Computed properties of K2NaPb2Cl8 (P-1)

This crystal was derived from K3Pb2Cl8 (P-1) by replacing 33.3% of the K by Na in an ordered pattern.

We optimised the atoms and lattice with plane-wave r2SCAN in VASP, keeping the symmetry. For comparison we relaxed it with PBEsol (VASP) and the machine-learned potential PET-MAD-S 1.6.

Computing times, on virtual CPUs of a shared Intel Xeon server
Method | k-points | One run
r2SCAN (VASP) | 5×5×5 | 4.8 min on 16 CPUs
PBEsol (VASP) | 5×5×5 | 3.6 min on 8 CPUs
MS1 (VASP) | 5×5×5 | 7.8 min on 8 CPUs
PET-MAD-S 1.6 | n/a | under 1 s on 1 CPU
One run is the wall time to compute the 13-atom cell from scratch, at fixed geometry with those k-points, plus any analysis of its bands, orbitals and charges, which differs between methods.

The density of states is a broadened average over interpolated bands, and can be 20% or more from the value at the Fermi level itself.

data_K2NaPb2Cl8
_symmetry_space_group_name_H-M 'P-1'
_symmetry_Int_Tables_number 2
_cell_length_a 8.468
_cell_length_b 8.528
_cell_length_c 8.761
_cell_angle_alpha 91.13
_cell_angle_beta 116.97
_cell_angle_gamma 118.83
loop_
_atom_site_label
_atom_site_fract_x
_atom_site_fract_y
_atom_site_fract_z
Cl1 0.9296 0.2016 0.1996
Cl2 0.4941 0.765 0.2147
Cl3 0.4747 0.2245 0.2021
Cl4 0.0512 0.2483 0.8031
Na1 0 0 0
K1 0 0.5 0
K2 0 0 0.5
Pb1 0.5 0 0
Pb2 0.5 0.5 0

Formation energy (eV/atom): r2SCAN gives −1.595, PBEsol gives −1.407, PET-MAD-S 1.6 gives −1.625
Volume per atom (Å³): r2SCAN gives 36.19, PBEsol gives 35.81, PET-MAD-S 1.6 gives 36.58
Bulk modulus (GPa): PET-MAD-S 1.6 gives 9
Density of states within 0.4 eV of E_F (states/eV per atom): r2SCAN gives 0.27, PBEsol gives 0.30

It has no band gap in r2SCAN, and the states at the Fermi level are mainly Cl p and Pb s.

At 0 K, PET-MAD-S 1.6 finds it unstable, with imaginary vibration in a supercell of 52 atoms (down to 159i cm⁻¹).